Relaxed structures: BaNiSi

Films of BaNiSi were cut with (100) or (101) faces. Each has the bulk's composition, and bare surfaces. Indices refer to the conventional cell of the ordered crystal (P4/nmm). The in-plane lattice was held at the bulk's, and all atoms relaxed.

The (100) surface of BaNiSi (P4/nmm), 12.0 Å film, relaxed in r2SCAN (VASP):
18
Lattice="4.0396 0 0 0 9.974 0 0 0 23.0126" pbc="T T F"
Ba 2.02 2.408 6.247
Si 2.02 9.112 6.433
Ni 0 0.003 6.766
Ba 0 7.229 8.27
Ni 2.02 0.085 8.534
Si 0 1.209 8.613
Ni 0 0.007 10.526
Si 2.02 8.896 10.476
Ba 2.02 2.904 10.574
Ba 0 7.07 12.439
Si 0 1.078 12.537
Ni 2.02 9.967 12.486
Si 2.02 8.765 14.4
Ni 0 9.889 14.479
Ba 2.02 2.745 14.743
Ni 2.02 9.971 16.247
Si 0 0.862 16.58
Ba 0 7.566 16.766

The (100) surface of BaNiSi (P4/nmm), 12.0 Å film, relaxed in PBEsol (VASP):
18
Lattice="4.0053 0 0 0 9.6418 0 0 0 23.0126" pbc="T T F"
Ba 2.003 2.327 6.286
Si 2.003 8.723 6.481
Ni 0 9.638 6.804
Ba 0 6.949 8.316
Ni 2.003 0.078 8.567
Si 0 1.223 8.647
Si 2.003 8.523 10.489
Ni 0 9.638 10.548
Ba 2.003 2.86 10.591
Ba 0 6.782 12.421
Ni 2.003 0.004 12.464
Si 0 1.118 12.523
Si 2.003 8.419 14.365
Ni 0 9.564 14.446
Ba 2.003 2.693 14.697
Ni 2.003 0.004 16.208
Si 0 0.919 16.532
Ba 0 7.314 16.727

The (101) surface of BaNiSi (P4/nmm), 11.1 Å film, relaxed in r2SCAN (VASP):
18
Lattice="10.7605 0 0 0 4.0396 0 0 0 23.0721" pbc="T T F"
Si 9.425 0 6.62
Ni 10.063 2.02 7.298
Ba 6.981 2.02 7.457
Ba 1.752 0 7.737
Ni 9.409 0 8.92
Si 10.394 2.02 9.476
Si 7.507 0 10.148
Ni 8.452 2.02 10.647
Ba 4.978 2.02 11.066
Ba 0.229 0 12.006
Ni 7.514 0 12.425
Si 8.46 2.02 12.924
Si 5.573 0 13.596
Ni 6.557 2.02 14.152
Ba 3.455 2.02 15.335
Ba 8.986 0 15.615
Ni 5.904 0 15.774
Si 6.542 2.02 16.453

The (101) surface of BaNiSi (P4/nmm), 11.1 Å film, relaxed in PBEsol (VASP):
18
Lattice="10.4406 0 0 0 4.0053 0 0 0 23.0721" pbc="T T F"
Si 9.171 0 6.659
Ni 9.846 2.003 7.356
Ba 6.81 2.003 7.504
Ba 1.776 0 7.794
Ni 9.172 0 8.967
Si 10.176 2.003 9.542
Si 7.234 0 10.136
Ni 8.205 2.003 10.668
Ba 4.789 2.003 11.039
Ba 0.263 0 12.033
Ni 7.288 0 12.404
Si 8.258 2.003 12.936
Si 5.316 0 13.53
Ni 6.32 2.003 14.105
Ba 3.276 2.003 15.278
Ba 8.683 0 15.568
Ni 5.647 0 15.717
Si 6.322 2.003 16.413
